Trigonal Al2Tl2TeSe3 from first principles

This crystal was derived from Y2Tl2SSe3 (P3m1) by replacing Y by Al, then replacing S by Te.

How was it computed?
Structure relaxed by r2SCAN in our DFT code. Relaxed separately: the hybrid HSEsol (our DFT code), PBEsol (our DFT code) and the machine-learned potential MACE-MPA-0.

Computing times, on virtual CPUs of a shared AMD EPYC server
Method | k-points | One run
r2SCAN (our DFT code) | 11×11×2 | 71 s on 1 CPU
r2SCAN (GPAW) | 11×11×2 | not given
PBEsol (our DFT code) | 11×11×2 | 44 s on 1 CPU
r2SCAN (our DFT code, second run) | 11×11×2 | 41 s on 1 CPU
HSEsol (our DFT code) | 10×10×2 | 73 s on 6 CPUs
HSE06 (our DFT code) | 10×10×2 | 67 s on 6 CPUs
MACE-MPA-0 | n/a | under 1 s on 1 CPU
One run is the wall time to compute the 8-atom cell from scratch, at fixed geometry with those k-points, plus any analysis of its bands, orbitals and charges, which differs between methods.

HSEsol tends to make a metal's bands too wide and its moments too large, so a GGA is often nearer to measurement. HSEsol is HSE06's screened hybrid on PBEsol in place of PBE. The density of states is a broadened average over interpolated bands, and can be 20% or more from the value at the Fermi level itself.

What does the calculation predict?
Property | Method and value
Formation energy (eV/atom) | r2SCAN gives −0.681, PBEsol gives −0.571, MACE-MPA-0 gives −0.589
Volume per atom (Å³) | r2SCAN gives 25.31, HSEsol gives 24.32, PBEsol gives 24.37, MACE-MPA-0 gives 25.92
Bulk modulus (GPa) | PBEsol gives 49, MACE-MPA-0 gives 37
Density of states at E_F (states/eV per atom) | r2SCAN gives 0.07, HSEsol gives 0.05, PBEsol gives 0.12
Shear modulus (GPa) | PBEsol gives 23, MACE-MPA-0 gives 18
Debye temperature from elasticity (K) | PBEsol gives 207, MACE-MPA-0 gives 184
Highest phonon at Γ (cm⁻¹) | r2SCAN gives 346, HSEsol gives 361, PBEsol gives 339, MACE-MPA-0 gives 307

It has no band gap in r2SCAN. It has none in HSEsol either.

What is known of its stability?
At 0 K, r2SCAN finds no imaginary vibration at the zone centre.

Where are the atoms?
Trigonal, P3m1 (No. 156), with a = 3.855 Å, c = 15.739 Å
Te 1b (1/3, 2/3, 0.1544)
Se 1a (0, 0, 0.3438), 1a (0, 0, 0.6556), 1b (1/3, 2/3, 0.8301)
Al 1c (2/3, 1/3, 0.2571), 1c (2/3, 1/3, 0.7432)
Tl 1a (0, 0, 0.9865), 1b (1/3, 2/3, 0.5009)